Relaxed structures: Ba2SrSi6N2O12

Hydrostatic pressure was applied to Ba2SrSi6N2O12. The atoms and the lattice relaxed at each pressure.

Ba2SrSi6N2O12 (P3), at 3 GPa, relaxed in r2SCAN (VASP):
{"group": "P3", "cell": {"a": 7.423, "c": 6.244}, "sites": [["Ba", "1a", 0, 0, 0.9981], ["Ba", "1c", "2/3", "1/3", 0.8981], ["N", "1b", "1/3", "2/3", 0.548], ["N", "1c", "2/3", "1/3", 0.4282], ["O", "3d", 0.0142, 0.3103, 0.4034], ["O", "3d", 0.0644, 0.3737, 0.8386], ["O", "3d", 0.3177, 0.3003, 0.602], ["O", "3d", 0.3576, 0.3139, 0.1674], ["Si", "3d", 0.1709, 0.4082, 0.6111], ["Si", "3d", 0.4047, 0.2395, 0.387], ["Sr", "1b", "1/3", "2/3", 0.0993]]}

Ba2SrSi6N2O12 (P3), at 3 GPa, relaxed in PBEsol (VASP):
{"group": "P3", "cell": {"a": 7.408, "c": 6.201}, "sites": [["Ba", "1a", 0, 0, 0.9987], ["Ba", "1c", "2/3", "1/3", 0.898], ["N", "1b", "1/3", "2/3", 0.548], ["N", "1c", "2/3", "1/3", 0.428], ["O", "3d", 0.0151, 0.3098, 0.3995], ["O", "3d", 0.0607, 0.372, 0.8426], ["O", "3d", 0.3177, 0.2994, 0.606], ["O", "3d", 0.3565, 0.3159, 0.1632], ["Si", "3d", 0.169, 0.4073, 0.6126], ["Si", "3d", 0.404, 0.2407, 0.3855], ["Sr", "1b", "1/3", "2/3", 0.0994]]}

Ba2SrSi6N2O12 (P3), at 6 GPa, relaxed in r2SCAN (VASP):
{"group": "P3", "cell": {"a": 7.367, "c": 6.143}, "sites": [["Ba", "1a", 0, 0, 0.9977], ["Ba", "1c", "2/3", "1/3", 0.8977], ["N", "1b", "1/3", "2/3", 0.5488], ["N", "1c", "2/3", "1/3", 0.4265], ["O", "3d", 0.0153, 0.3093, 0.3989], ["O", "3d", 0.0603, 0.3729, 0.8413], ["O", "3d", 0.3166, 0.298, 0.6063], ["O", "3d", 0.3569, 0.318, 0.165], ["Si", "3d", 0.1696, 0.4072, 0.6122], ["Si", "3d", 0.4038, 0.24, 0.3857], ["Sr", "1b", "1/3", "2/3", 0.1008]]}

Ba2SrSi6N2O12 (P3), at 6 GPa, relaxed in PBEsol (VASP):
{"group": "P3", "cell": {"a": 7.35, "c": 6.096}, "sites": [["Ba", "1a", 0, 0, 0.9983], ["Ba", "1c", "2/3", "1/3", 0.8977], ["N", "1b", "1/3", "2/3", 0.5488], ["N", "1c", "2/3", "1/3", 0.4264], ["O", "3d", 0.0163, 0.3089, 0.3947], ["O", "3d", 0.0564, 0.3713, 0.8454], ["O", "3d", 0.3164, 0.2969, 0.6105], ["O", "3d", 0.3559, 0.3202, 0.1607], ["Si", "3d", 0.1675, 0.4063, 0.6138], ["Si", "3d", 0.4029, 0.2412, 0.3842], ["Sr", "1b", "1/3", "2/3", 0.101]]}

Ba2SrSi6N2O12 (P3), at 12 GPa, relaxed in r2SCAN (VASP):
{"group": "P3", "cell": {"a": 7.279, "c": 5.974}, "sites": [["Ba", "1a", 0, 0, 0.9976], ["Ba", "1c", "2/3", "1/3", 0.8975], ["N", "1b", "1/3", "2/3", 0.5505], ["N", "1c", "2/3", "1/3", 0.4242], ["O", "3d", 0.0171, 0.308, 0.3915], ["O", "3d", 0.0541, 0.3718, 0.8462], ["O", "3d", 0.3146, 0.2941, 0.6133], ["O", "3d", 0.3561, 0.3239, 0.1607], ["Si", "3d", 0.1676, 0.4056, 0.614], ["Si", "3d", 0.4023, 0.2405, 0.3836], ["Sr", "1b", "1/3", "2/3", 0.1021]]}

Ba2SrSi6N2O12 (P3), at 12 GPa, relaxed in PBEsol (VASP):
{"group": "P3", "cell": {"a": 7.259, "c": 5.924}, "sites": [["Ba", "1a", 0, 0, 0.9974], ["Ba", "1c", "2/3", "1/3", 0.8975], ["N", "1b", "1/3", "2/3", 0.5505], ["N", "1c", "2/3", "1/3", 0.4242], ["O", "3d", 0.0182, 0.3077, 0.387], ["O", "3d", 0.0503, 0.3703, 0.8505], ["O", "3d", 0.3141, 0.2925, 0.6178], ["O", "3d", 0.355, 0.326, 0.1562], ["Si", "3d", 0.1655, 0.4046, 0.6156], ["Si", "3d", 0.4013, 0.2416, 0.3822], ["Sr", "1b", "1/3", "2/3", 0.1024]]}
